Relaxed structures: Sc3Cu2Zn

In Sc3Cu2Zn, one Zn atom in 4 was replaced by Al, Sn or Hg. All runs used one cell of 24 atoms, in which the atoms and the lattice relaxed.

Al substituting for Zn in Sc3Cu2Zn (P4/mmm), 1 in 4, relaxed in r2SCAN (VASP):
{"group": "I4/mmm", "cell": {"a": 6.551, "c": 19.742}, "sites": [["Al", "2b", 0, 0, 0.5], ["Cu", "4e", 0, 0, 0.1674], ["Cu", "4e", 0, 0, 0.3355], ["Cu", "8g", 0, 0.5, 0.1673], ["Sc", "8f", 0.25, 0.25, 0.25], ["Sc", "16m", 0.2478, 0.2478, 0.088], ["Zn", "2a", 0, 0, 0], ["Zn", "4c", 0, 0.5, 0]]}

Al substituting for Zn in Sc3Cu2Zn (P4/mmm), 1 in 4, relaxed in PBEsol (GPAW):
{"group": "I4/mmm", "cell": {"a": 6.489, "c": 19.549}, "sites": [["Al", "2b", 0, 0, 0.5], ["Cu", "4e", 0, 0, 0.1675], ["Cu", "4e", 0, 0, 0.3355], ["Cu", "8g", 0, 0.5, 0.1675], ["Sc", "8f", 0.25, 0.25, 0.25], ["Sc", "16m", 0.2477, 0.2477, 0.0877], ["Zn", "2a", 0, 0, 0], ["Zn", "4c", 0, 0.5, 0]]}

Sn substituting for Zn in Sc3Cu2Zn (P4/mmm), 1 in 4, relaxed in r2SCAN (VASP):
{"group": "I4/mmm", "cell": {"a": 6.582, "c": 19.838}, "sites": [["Cu", "4e", 0, 0, 0.1693], ["Cu", "4e", 0, 0, 0.3313], ["Cu", "8g", 0, 0.5, 0.1674], ["Sc", "8f", 0.25, 0.25, 0.25], ["Sc", "16m", 0.2436, 0.2436, 0.0898], ["Sn", "2b", 0, 0, 0.5], ["Zn", "2a", 0, 0, 0], ["Zn", "4c", 0, 0.5, 0]]}

Sn substituting for Zn in Sc3Cu2Zn (P4/mmm), 1 in 4, relaxed in PBEsol (GPAW):
{"group": "I4/mmm", "cell": {"a": 6.511, "c": 19.672}, "sites": [["Cu", "4e", 0, 0, 0.1693], ["Cu", "4e", 0, 0, 0.3315], ["Cu", "8g", 0, 0.5, 0.1676], ["Sc", "8f", 0.25, 0.25, 0.25], ["Sc", "16m", 0.2438, 0.2438, 0.0897], ["Sn", "2b", 0, 0, 0.5], ["Zn", "2a", 0, 0, 0], ["Zn", "4c", 0, 0.5, 0]]}

Hg substituting for Zn in Sc3Cu2Zn (P4/mmm), 1 in 4, relaxed in r2SCAN (VASP):
{"group": "I4/mmm", "cell": {"a": 6.548, "c": 19.929}, "sites": [["Cu", "4e", 0, 0, 0.1688], ["Cu", "4e", 0, 0, 0.3313], ["Cu", "8g", 0, 0.5, 0.1674], ["Hg", "2b", 0, 0, 0.5], ["Sc", "8f", 0.25, 0.25, 0.25], ["Sc", "16m", 0.2463, 0.2463, 0.0894], ["Zn", "2a", 0, 0, 0], ["Zn", "4c", 0, 0.5, 0]]}

Hg substituting for Zn in Sc3Cu2Zn (P4/mmm), 1 in 4, relaxed in PBEsol (GPAW):
{"group": "I4/mmm", "cell": {"a": 6.482, "c": 19.774}, "sites": [["Cu", "4e", 0, 0, 0.1691], ["Cu", "4e", 0, 0, 0.3314], ["Cu", "8g", 0, 0.5, 0.1675], ["Hg", "2b", 0, 0, 0.5], ["Sc", "8f", 0.25, 0.25, 0.25], ["Sc", "16m", 0.2459, 0.2459, 0.0894], ["Zn", "2a", 0, 0, 0], ["Zn", "4c", 0, 0.5, 0]]}
